Computed properties of TiIn3Al4N8 (P3m1)

TiIn3Al4N8 was derived from TiAlN2 (P3m1; itself made from GaAlN2 by substitution) by replacing 75% of the Ti by In in an ordered pattern.

PBEsol: plane-wave DFT (VASP), gave the structure
PET-OMat-S: machine-learned potential, relaxed for itself
r2SCAN: meta-GGA DFT (VASP), relaxed for itself

Computing times, on virtual CPUs of a shared Intel Xeon server
Method | k-points | One run
PBEsol (VASP) | 6×6×6 | 2.5 min on 2 CPUs
r2SCAN (VASP) | 6×6×6 | 2.8 min on 4 CPUs
mBEEF (VASP) | 6×6×6 | 5.5 min on 2 CPUs
PET-OMat-S | n/a | under 1 s on 1 CPU
One run is the wall time to compute the 16-atom cell from scratch, at fixed geometry with those k-points, plus any analysis of its bands, orbitals and charges, which differs between methods.

The density of states is a broadened average over interpolated bands, and can be 20% or more from the value at the Fermi level itself.

data_TiIn3Al4N8
_symmetry_space_group_name_H-M 'P3m1'
_symmetry_Int_Tables_number 156
_cell_length_a 6.533
_cell_length_b 6.533
_cell_length_c 5.44
_cell_angle_alpha 90
_cell_angle_beta 90
_cell_angle_gamma 120
loop_
_atom_site_label
_atom_site_fract_x
_atom_site_fract_y
_atom_site_fract_z
N1 0.3344 0.1672 0.0833
N2 0.3333 0.6667 0.1356
N3 0.1815 0.3629 0.6548
N4 0.6667 0.3333 0.6368
Al1 0.1684 0.3368 0.0017
Al2 0.6667 0.3333 0.981
In1 0.3253 0.1627 0.4868
Ti1 0.3333 0.6667 0.5125

Formation energy (eV/atom): PBEsol gives −0.825, PET-OMat-S gives −0.763, r2SCAN gives −0.940
Volume per atom (Å³): PBEsol gives 12.57, PET-OMat-S gives 12.84, r2SCAN gives 12.61
Bulk modulus (GPa): PET-OMat-S gives 143
Density of states within 0.4 eV of E_F (states/eV per atom): PBEsol gives 0.15, r2SCAN gives 0.14

It has no band gap in PBEsol.

At 0 K, PET-OMat-S finds no imaginary vibration in a supercell of 32 atoms. Its PBEsol energy of mixing from TiAlN2 and InAlN2 in the P3m1 structure is +14 meV/atom.